Orthorhombic SmNiGe3 from first principles

The starting structure is Materials Project mp-8466.

VASP relaxed the atoms and the lattice in PBE, with PBE PAW potentials (Ni_pv, Ge_d, Sm_3), a 520 eV cutoff, Gaussian smearing of 0.1 eV and 6×7×6 k-points along the computed cell's own vectors. The spins are collinear and spin–orbit coupling is left out, so no moment has an orbital part. An atom's moment is the part within a sphere round it, so the atoms' moments needn't add up to the cell's.

Computing times, on virtual CPUs of a shared Intel Xeon server
Method | k-points | Work | Runs | Total CPU time
PBE (VASP) | 6×7×6 | 1 cell of 10 atoms, relaxed | 7 | 6.6 h
A total includes any relaxation, mostly from another method's geometry, and further runs for band edges, spin states, other properties or references, whose cells and meshes can differ.

The 4f electrons of Sm are frozen in the core, as in Sm³⁺, so no computed moment includes theirs. By Hund's rules the free ion has 0.71 μB, from spin and orbit together, and a crystal's field can lower that. The PBE formation energy is against the pure elements, each relaxed by the same method, and has no fitted corrections. In a test on known compounds, such values lay typically 0.05 eV per atom from measured enthalpies, and over 0.18 in one case of ten. It doesn't show whether the crystal is stable against other compounds.

Net spin moment of the 10-atom cell, without the 4f electrons of Sm: PBE gives 0.00 μB
Formation energy: PBE gives −0.596 eV/atom
Volume: PBE gives 18.69 Å³ per atom

In PBE the state given has no atom with a moment of 0.1 μB or more, and no gap or one of under 0.1 eV. Its spins started with sizes of 1.5 μB on Ni. The crystal was first relaxed from a start with parallel spins, and two other patterns of signs were then tried at that geometry. Both ended with much the same moments as the first. An order that wasn't tried may lie lower. The relaxation kept the symmetry of the atoms and their starting spins. Any distortions of under 0.02 Å were then averaged out.

The crystal is orthorhombic (Cmmm). Its 10-atom cell in POSCAR format:
SmNiGe3
1.0
4.128 0 0
0 0 4.1503
2.064 -10.9111 0
Ni Ge Sm
2 6 2
Direct
0.3903 0 0.2194
0.6097 0 0.7806
0.9429 0 0.1143
0.0571 0 0.8857
0.7161 0 0.5678
0.2839 0 0.4322
0.5572 0.5 0.8857
0.4428 0.5 0.1143
0.1685 0.5 0.663
0.8315 0.5 0.337

Spin moments in μB, without the 4f electrons of Sm, in the same order of atoms:
PBE: 0.00 0.00 0.00 0.00 0.00 0.00 0.00 0.00 0.00 0.00